Relaxed structures: PbSe

In PbSe, one Pb atom in 16 was replaced by Al, Sb or Bi. All runs used one cell of 32 atoms, in which the atoms and the lattice relaxed.

Sb substituting for Pb in PbSe (Fm-3m), 1 in 16, relaxed in PBE (GPAW):
{"group": "R3m", "cell": {"a": 17.52, "c": 10.754}, "sites": [["Pb", "9b", 0.0023, 0.5011, 0.9923], ["Pb", "9b", 0.0839, 0.1677, 0.6616], ["Pb", "9b", 0.1665, 0.0832, 0.33], ["Pb", "18c", 0.0005, 0.2506, 0.998], ["Sb", "3a", 0, 0, 0.9871], ["Se", "3a", 0, 0, 0.4994], ["Se", "9b", 0, 0.5, 0.4994], ["Se", "9b", 0.0825, 0.165, 0.1642], ["Se", "9b", 0.1569, 0.0784, 0.8418], ["Se", "18c", 0.0003, 0.2503, 0.4991]]}
